Relaxed structures: TiCoGe

In TiCoGe, one Ge atom in 9 (next to 3 Co and 6 Ti) was replaced by Mo, Ru or Pd. All runs used one cell of 27 atoms, in which the atoms and the lattice relaxed.

TiCoGe (P31m), spin-polarized, relaxed in r2SCAN (doubtful: the run may have ended in a false, metastable or unconverged electronic or spin state):
{"group": "P31m", "cell": {"a": 6.203, "c": 3.664}, "sites": [["Co", "3c", 0, 0.7544, 0.4812], ["Ge", "1a", 0, 0, 0.9822], ["Ge", "2b", "1/3", "2/3", 0.5145], ["Ti", "3c", 0, 0.4259, 0.015]]}

Mo substituting for Ge (next to 3 Co and 6 Ti) in TiCoGe (P31m), 1 in 9, spin-polarized, relaxed in r2SCAN (doubtful: the reference from which the result counts may be unsound):
{"group": "R3", "cell": {"a": 10.635, "c": 11.277}, "sites": [["Co", "9b", 0.074, 0.825, 0.5001], ["Co", "9b", 0.0786, 0.8274, 0.1733], ["Co", "9b", 0.0796, 0.5788, 0.4945], ["Ge", "3a", 0, 0, 0.1589], ["Ge", "3a", 0, 0, 0.839], ["Ge", "9b", 0.0024, 0.6778, 0.0002], ["Ge", "9b", 0.0115, 0.343, 0.1665], ["Mo", "3a", 0, 0, 0.5017], ["Ti", "9b", 0.1807, 0.4743, 0.6672], ["Ti", "9b", 0.1876, 0.0464, 0.3226], ["Ti", "9b", 0.193, 0.0547, 0.6757]]}

Mo substituting for Ge (next to 3 Co and 6 Ti) in TiCoGe (P31m), 1 in 9, spin-polarized, relaxed in PBEsol:
{"group": "R3", "cell": {"a": 10.581, "c": 11.178}, "sites": [["Co", "9b", 0.0739, 0.8244, 0.4997], ["Co", "9b", 0.0783, 0.8274, 0.1711], ["Co", "9b", 0.0794, 0.5782, 0.4921], ["Ge", "3a", 0, 0, 0.1602], ["Ge", "3a", 0, 0, 0.8408], ["Ge", "9b", 0.0038, 0.6783, 0.9986], ["Ge", "9b", 0.0117, 0.3435, 0.168], ["Mo", "3a", 0, 0, 0.5014], ["Ti", "9b", 0.1807, 0.4735, 0.6686], ["Ti", "9b", 0.1878, 0.0462, 0.3241], ["Ti", "9b", 0.1933, 0.0561, 0.677]]}

Mo substituting for Ge (next to 3 Co and 6 Ti) in TiCoGe (P31m), 1 in 9, spin-polarized, relaxed in r2SCAN+rVV10 (doubtful):
{"group": "R3", "cell": {"a": 10.597, "c": 11.25}, "sites": [["Co", "9b", 0.074, 0.8246, 0.4999], ["Co", "9b", 0.0784, 0.8273, 0.1728], ["Co", "9b", 0.0795, 0.5787, 0.4941], ["Ge", "3a", 0, 0, 0.1593], ["Ge", "3a", 0, 0, 0.8394], ["Ge", "9b", 0.0025, 0.6778, 0.9998], ["Ge", "9b", 0.0117, 0.3432, 0.1668], ["Mo", "3a", 0, 0, 0.5017], ["Ti", "9b", 0.1805, 0.4743, 0.6675], ["Ti", "9b", 0.1878, 0.0463, 0.3229], ["Ti", "9b", 0.1929, 0.0547, 0.6761]]}

Ru substituting for Ge (next to 3 Co and 6 Ti) in TiCoGe (P31m), 1 in 9, spin-polarized, relaxed in r2SCAN (doubtful: the reference from which the result counts may be unsound):
{"group": "R3", "cell": {"a": 11.091, "c": 10.432}, "sites": [["Co", "9b", 0.0735, 0.5803, 0.8326], ["Co", "9b", 0.0817, 0.8355, 0.859], ["Co", "9b", 0.0854, 0.8392, 0.4742], ["Ge", "3a", 0, 0, 0.4859], ["Ge", "3a", 0, 0, 0.8355], ["Ge", "9b", 0.0073, 0.3365, 0.4997], ["Ge", "9b", 0.0132, 0.7034, 0.6658], ["Ru", "3a", 0, 0, 0.1763], ["Ti", "9b", 0.1841, 0.0392, 0.6621], ["Ti", "9b", 0.1867, 0.0539, 0.012], ["Ti", "9b", 0.2017, 0.4583, 0.9953]]}

Ru substituting for Ge (next to 3 Co and 6 Ti) in TiCoGe (P31m), 1 in 9, spin-polarized, relaxed in PBEsol (doubtful: it relaxed to a cell whose proportions differ from the given one's by over 8%):
{"group": "R3", "cell": {"a": 10.618, "c": 11.029}, "sites": [["Co", "9b", 0.0796, 0.5868, 0.8335], ["Co", "9b", 0.08, 0.8284, 0.838], ["Co", "9b", 0.0814, 0.5837, 0.1577], ["Ge", "3a", 0, 0, 0.5016], ["Ge", "3a", 0, 0, 0.8321], ["Ge", "9b", 0.0014, 0.3346, 0.8345], ["Ge", "9b", 0.0057, 0.6793, 0.6651], ["Ru", "3a", 0, 0, 0.1694], ["Ti", "9b", 0.1858, 0.4769, 0.3341], ["Ti", "9b", 0.1865, 0.0454, 0.0015], ["Ti", "9b", 0.1932, 0.0571, 0.3346]]}

Ru substituting for Ge (next to 3 Co and 6 Ti) in TiCoGe (P31m), 1 in 9, spin-polarized, relaxed in r2SCAN+rVV10 (doubtful):
{"group": "R3", "cell": {"a": 11.056, "c": 10.403}, "sites": [["Co", "9b", 0.0733, 0.5801, 0.1661], ["Co", "9b", 0.0815, 0.8353, 0.1921], ["Co", "9b", 0.0853, 0.839, 0.8074], ["Ge", "3a", 0, 0, 0.1689], ["Ge", "3a", 0, 0, 0.8191], ["Ge", "9b", 0.0074, 0.3366, 0.8331], ["Ge", "9b", 0.0133, 0.7036, 0.999], ["Ru", "3a", 0, 0, 0.5098], ["Ti", "9b", 0.1838, 0.0389, 0.9955], ["Ti", "9b", 0.1868, 0.0537, 0.3455], ["Ti", "9b", 0.2015, 0.4583, 0.3287]]}

Pd substituting for Ge (next to 3 Co and 6 Ti) in TiCoGe (P31m), 1 in 9, spin-polarized, relaxed in r2SCAN (doubtful: the reference from which the result counts may be unsound):
{"group": "R3", "cell": {"a": 11.16, "c": 10.336}, "sites": [["Co", "9b", 0.0696, 0.5762, 0.1649], ["Co", "9b", 0.083, 0.8371, 0.1945], ["Co", "9b", 0.0855, 0.8403, 0.8067], ["Ge", "3a", 0, 0, 0.1725], ["Ge", "3a", 0, 0, 0.8173], ["Ge", "9b", 0.0083, 0.3365, 0.8331], ["Ge", "9b", 0.013, 0.7033, 0.9997], ["Pd", "3a", 0, 0, 0.5139], ["Ti", "9b", 0.183, 0.0401, 0.9953], ["Ti", "9b", 0.1911, 0.0552, 0.3448], ["Ti", "9b", 0.1999, 0.4548, 0.329]]}

Pd substituting for Ge (next to 3 Co and 6 Ti) in TiCoGe (P31m), 1 in 9, spin-polarized, relaxed in PBEsol (doubtful: it relaxed to a cell whose proportions differ from the given one's by over 8%):
{"group": "R3", "cell": {"a": 10.728, "c": 10.858}, "sites": [["Co", "9b", 0.0666, 0.578, 0.1471], ["Co", "9b", 0.0799, 0.8277, 0.177], ["Co", "9b", 0.0829, 0.5813, 0.4918], ["Ge", "3a", 0, 0, 0.1752], ["Ge", "3a", 0, 0, 0.8306], ["Ge", "9b", 0.0022, 0.3355, 0.8381], ["Ge", "9b", 0.0227, 0.6747, 0.6611], ["Pd", "3a", 0, 0, 0.51], ["Ti", "9b", 0.1817, 0.0326, 0.0031], ["Ti", "9b", 0.1921, 0.4671, 0.3355], ["Ti", "9b", 0.1931, 0.0573, 0.3435]]}

Pd substituting for Ge (next to 3 Co and 6 Ti) in TiCoGe (P31m), 1 in 9, spin-polarized, relaxed in r2SCAN+rVV10 (doubtful):
{"group": "R3", "cell": {"a": 11.125, "c": 10.304}, "sites": [["Co", "9b", 0.0696, 0.5764, 0.1649], ["Co", "9b", 0.0829, 0.837, 0.1945], ["Co", "9b", 0.0856, 0.8403, 0.8066], ["Ge", "3a", 0, 0, 0.1725], ["Ge", "3a", 0, 0, 0.8171], ["Ge", "9b", 0.0082, 0.3365, 0.8331], ["Ge", "9b", 0.0132, 0.7036, 0.9996], ["Pd", "3a", 0, 0, 0.5142], ["Ti", "9b", 0.1827, 0.0396, 0.9953], ["Ti", "9b", 0.191, 0.0552, 0.3449], ["Ti", "9b", 0.1999, 0.4548, 0.329]]}
